Relaxed structures: In3ScO6

Shear strain was applied to In3ScO6 between [1-100] and [11-20]. The strain is the decrease of the right angle between them, in hundredths of a radian. Only the atoms relaxed in the strained cells.

In3ScO6 (R3), +1.5% shear strain between [1-100] and [11-20], relaxed in PBE (Quantum ESPRESSO):
10
Lattice="-1.5695 2.7423 -4.8896 3.1803 0.0239 -4.8896 -1.6108 -2.7661 -4.8896" pbc="T T T"
In 0.003 0.006 -12.559
In 0.005 -0.006 -9.421
O -0.2 -1.969 -8.587
O 1.793 0.841 -8.583
O -1.603 1.128 -8.581
O 1.523 -1.074 -6.115
O -1.709 -0.798 -6.109
O 0.193 1.871 -6.109
Sc -0.002 0.006 -5.205
In -0.004 -0.006 -2.076

In3ScO6 (R3), +3% shear strain between [1-100] and [11-20], relaxed in PBE (Quantum ESPRESSO):
10
Lattice="-1.5488 2.7304 -4.8896 3.1803 0.0477 -4.8896 -1.6315 -2.7781 -4.8896" pbc="T T T"
In 0.007 0.012 -12.559
In 0.009 -0.011 -9.421
O -0.219 -1.972 -8.59
O 1.794 0.857 -8.583
O -1.594 1.116 -8.578
O 1.516 -1.063 -6.119
O -1.712 -0.814 -6.107
O 0.21 1.873 -6.107
Sc -0.003 0.013 -5.205
In -0.008 -0.011 -2.076

In3ScO6 (R3), +4.5% shear strain between [1-100] and [11-20], relaxed in PBE (Quantum ESPRESSO):
10
Lattice="-1.5282 2.7184 -4.8896 3.1803 0.0716 -4.8896 -1.6521 -2.79 -4.8896" pbc="T T T"
In 0.011 0.018 -12.559
In 0.013 -0.017 -9.422
O -0.237 -1.976 -8.593
O 1.796 0.873 -8.582
O -1.586 1.104 -8.575
O 1.508 -1.051 -6.122
O -1.715 -0.829 -6.106
O 0.227 1.875 -6.105
Sc -0.004 0.02 -5.204
In -0.013 -0.016 -2.077
